Relaxed structures: Ba2MnWO6

In Ba2MnWO6, every Mn atom was replaced by Ca, Zn or Cd. Each began in the structure of Ba2MnWO6, and the atoms and the lattice relaxed within its symmetry.

Ba2MnWO6 (Fm-3m), spin-polarized, not the ground state, relaxed in AM05 (Quantum ESPRESSO):
{"group": "Fm-3m", "cell": {"a": 8.171}, "sites": [["Ba", "8c", 0.25, 0.25, 0.25], ["Mn", "4a", 0, 0, 0], ["O", "24e", 0, 0, 0.264], ["W", "4b", 0, 0, 0.5]]}

Ba2MnWO6 (Fm-3m), spin-polarized, not the ground state, relaxed in LDA+U (SIESTA):
{"group": "Fm-3m", "cell": {"a": 8.108}, "sites": [["Ba", "8c", 0.25, 0.25, 0.25], ["Mn", "4a", 0, 0, 0], ["O", "24e", 0, 0, 0.2634], ["W", "4b", 0, 0, 0.5]]}

Ba2CaWO6 (Fm-3m), relaxed in PBEsol (VASP):
{"group": "Fm-3m", "cell": {"a": 8.367}, "sites": [["Ba", "8c", 0.25, 0.25, 0.25], ["Ca", "4a", 0, 0, 0], ["O", "24e", 0, 0, 0.2697], ["W", "4b", 0, 0, 0.5]]}

Ba2CaWO6 (Fm-3m), relaxed in r2SCAN (VASP):
{"group": "Fm-3m", "cell": {"a": 8.422}, "sites": [["Ba", "8c", 0.25, 0.25, 0.25], ["Ca", "4a", 0, 0, 0], ["O", "24e", 0, 0, 0.2709], ["W", "4b", 0, 0, 0.5]]}

Ba2CdWO6 (Fm-3m), relaxed in AM05 (Quantum ESPRESSO):
{"group": "Fm-3m", "cell": {"a": 8.345}, "sites": [["Ba", "8c", 0.25, 0.25, 0.25], ["Cd", "4a", 0, 0, 0], ["O", "24e", 0, 0, 0.2701], ["W", "4b", 0, 0, 0.5]]}

Ba2CdWO6 (Fm-3m), relaxed in LDA+U (SIESTA):
{"group": "Fm-3m", "cell": {"a": 8.257}, "sites": [["Ba", "8c", 0.25, 0.25, 0.25], ["Cd", "4a", 0, 0, 0], ["O", "24e", 0, 0, 0.2686], ["W", "4b", 0, 0, 0.5]]}

Ba2CdWO6 (Fm-3m), held on the lattice of Ba2MnWO6, relaxed in PBEsol (VASP):
{"group": "Fm-3m", "cell": {"a": 8.149}, "sites": [["Ba", "8c", 0.25, 0.25, 0.25], ["Cd", "4a", 0, 0, 0], ["O", "24e", 0, 0, 0.267], ["W", "4b", 0, 0, 0.5]]}

Ba2CdWO6 (Fm-3m), held on the lattice of Ba2MnWO6, relaxed in r2SCAN (VASP):
{"group": "Fm-3m", "cell": {"a": 8.213}, "sites": [["Ba", "8c", 0.25, 0.25, 0.25], ["Cd", "4a", 0, 0, 0], ["O", "24e", 0, 0, 0.268], ["W", "4b", 0, 0, 0.5]]}
